Computed properties of Si2ZrGeO8 (I-42m)

This crystal was derived from HfZrO4 (P-4m2; itself made from HfO2 by substitution) by replacing 50% of the Zr by Ti in an ordered pattern, then replacing Ti by Ge, then replacing Hf by Si.

r2SCAN: meta-GGA DFT (VASP), gave the structure
HSE06@PBE: hybrid DFT (GPAW), at the r2SCAN geometry
PBEsol: plane-wave DFT (Quantum ESPRESSO), relaxed for itself
MACE-MPA-0: machine-learned potential, relaxed for itself

Computing times, on virtual CPUs of a shared Intel Xeon server
Method | k-points | One run
r2SCAN (VASP) | 9×9×9 | not given
r2SCAN (GPAW) | 9×9×9 | 16 min on 8 CPUs
PBEsol (Quantum ESPRESSO) | 9×9×9 | not given
revTPSS (VASP) | 9×9×9 | not given
HSE06@PBE (GPAW) | 5×5×5 | 11 min on 8 CPUs
MACE-MPA-0 | n/a | under 1 s on 1 CPU
One run is the wall time to compute the 12-atom cell from scratch, at fixed geometry with those k-points, plus any analysis of its bands, orbitals and charges, which differs between methods.

A machine-learned potential finds that this structure, once disturbed, distorts and gains at least 208 meV per atom.

Band gap (eV): r2SCAN gives 4.26, HSE06@PBE gives 5.41, PBEsol gives 3.36
Formation energy (eV/atom): r2SCAN gives −2.534, PBEsol gives −2.404, MACE-MPA-0 gives −2.423
Volume per atom (Å³): r2SCAN gives 10.04, PBEsol gives 9.61, MACE-MPA-0 gives 10.27
Harmonic-mean electron mass (m_e): r2SCAN gives 0.380, PBEsol gives 0.361
Harmonic-mean hole mass (m_e): r2SCAN gives 2.04

In r2SCAN the gap is indirect; the valence edge is mainly O p; the conduction edge is mainly Si s and O s.

At 0 K, MACE-MPA-0 finds it unstable against strain.

data_Si2ZrGeO8
_symmetry_space_group_name_H-M 'I-42m'
_symmetry_Int_Tables_number 121
_cell_length_a 4.484
_cell_length_b 4.484
_cell_length_c 11.979
_cell_angle_alpha 90
_cell_angle_beta 90
_cell_angle_gamma 90
loop_
_atom_site_label
_atom_site_fract_x
_atom_site_fract_y
_atom_site_fract_z
O1 0.2722 0.2722 0.421
O2 0.2742 0.2742 0.1943
Ge1 0 0 0
Zr1 0 0 0.5
Si1 0 0.5 0.25

Zr has 4 O at 1.97 Å; Si has 4 O at 1.73 Å; Ge has 4 O at 1.73 Å.